Relaxed structures: SiO2

Biaxial strain was applied to SiO2 in the (100) plane. Positive strain is tensile. The atoms and the rest of the lattice relaxed, so that the only stress is the imposed one.

SiO2 (Cmcm), relaxed in r2SCAN (VASP):
{"group": "Cmcm", "cell": {"a": 9.591, "b": 10.345, "c": 8.997}, "sites": [["O", "8d", 0.25, 0.25, 0], ["O", "8e", 0.2103, 0, 0], ["O", "8f", 0, 0.1591, 0.0489], ["O", "8g", 0.1985, 0.1296, 0.25], ["Si", "16h", 0.1643, 0.1348, 0.0751]]}

SiO2 (Cmcm), relaxed in PBEsol (VASP):
{"group": "Cmcm", "cell": {"a": 9.641, "b": 10.381, "c": 9.034}, "sites": [["O", "8d", 0.25, 0.25, 0], ["O", "8e", 0.2103, 0, 0], ["O", "8f", 0, 0.1602, 0.0486], ["O", "8g", 0.1989, 0.1294, 0.25], ["Si", "16h", 0.164, 0.1348, 0.0752]]}

SiO2 (Cmcm), -0.5% biaxial strain in the (100) plane, relaxed in r2SCAN (VASP):
{"group": "Cmcm", "cell": {"a": 9.726, "b": 10.292, "c": 8.949}, "sites": [["O", "8d", 0.25, 0.25, 0], ["O", "8e", 0.2054, 0, 0], ["O", "8f", 0, 0.1639, 0.0419], ["O", "8g", 0.1898, 0.1311, 0.25], ["Si", "16h", 0.1608, 0.1364, 0.0734]]}

SiO2 (Cmcm), -0.5% biaxial strain in the (100) plane, relaxed in PBEsol (VASP):
{"group": "Cmcm", "cell": {"a": 9.77, "b": 10.329, "c": 8.989}, "sites": [["O", "8d", 0.25, 0.25, 0], ["O", "8e", 0.2059, 0, 0], ["O", "8f", 0, 0.1646, 0.0413], ["O", "8g", 0.1901, 0.1311, 0.25], ["Si", "16h", 0.1606, 0.1364, 0.0734]]}

SiO2 (Cmcm), +0.5% biaxial strain in the (100) plane, relaxed in r2SCAN (VASP):
{"group": "Cmcm", "cell": {"a": 9.413, "b": 10.396, "c": 9.039}, "sites": [["O", "8d", 0.25, 0.25, 0], ["O", "8e", 0.2156, 0, 0], ["O", "8f", 0, 0.1538, 0.0596], ["O", "8g", 0.2111, 0.1277, 0.25], ["Si", "16h", 0.1688, 0.133, 0.0775]]}

SiO2 (Cmcm), +0.5% biaxial strain in the (100) plane, relaxed in PBEsol (VASP):
{"group": "Cmcm", "cell": {"a": 9.474, "b": 10.433, "c": 9.079}, "sites": [["O", "8d", 0.25, 0.25, 0], ["O", "8e", 0.2158, 0, 0], ["O", "8f", 0, 0.1548, 0.0576], ["O", "8g", 0.2098, 0.1278, 0.25], ["Si", "16h", 0.1681, 0.1331, 0.0773]]}

SiO2 (Cmcm), +1% biaxial strain in the (100) plane, relaxed in r2SCAN (VASP):
{"group": "Cmcm", "cell": {"a": 9.24, "b": 10.447, "c": 9.083}, "sites": [["O", "8d", 0.25, 0.25, 0], ["O", "8e", 0.2224, 0, 0], ["O", "8f", 0, 0.1477, 0.0649], ["O", "8g", 0.2191, 0.1269, 0.25], ["Si", "16h", 0.1727, 0.1312, 0.0789]]}

SiO2 (Cmcm), +1% biaxial strain in the (100) plane, relaxed in PBEsol (VASP):
{"group": "Cmcm", "cell": {"a": 9.275, "b": 10.485, "c": 9.124}, "sites": [["O", "8d", 0.25, 0.25, 0], ["O", "8e", 0.2232, 0, 0], ["O", "8f", 0, 0.148, 0.0652], ["O", "8g", 0.2203, 0.1268, 0.25], ["Si", "16h", 0.1728, 0.1311, 0.0791]]}

SiO2 (Cmcm), +1% biaxial strain in the (100) plane, other dimensions held, relaxed in r2SCAN (VASP):
{"group": "Cmcm", "cell": {"a": 9.598, "b": 10.447, "c": 9.083}, "sites": [["O", "8d", 0.25, 0.25, 0], ["O", "8e", 0.2067, 0, 0], ["O", "8f", 0, 0.1601, 0.0553], ["O", "8g", 0.2023, 0.1292, 0.25], ["Si", "16h", 0.1651, 0.1349, 0.0764]]}

SiO2 (Cmcm), +1% biaxial strain in the (100) plane, other dimensions held, relaxed in PBEsol (VASP):
{"group": "Cmcm", "cell": {"a": 9.641, "b": 10.485, "c": 9.124}, "sites": [["O", "8d", 0.25, 0.25, 0], ["O", "8e", 0.2066, 0, 0], ["O", "8f", 0, 0.1613, 0.0555], ["O", "8g", 0.2031, 0.1289, 0.25], ["Si", "16h", 0.1649, 0.1349, 0.0766]]}
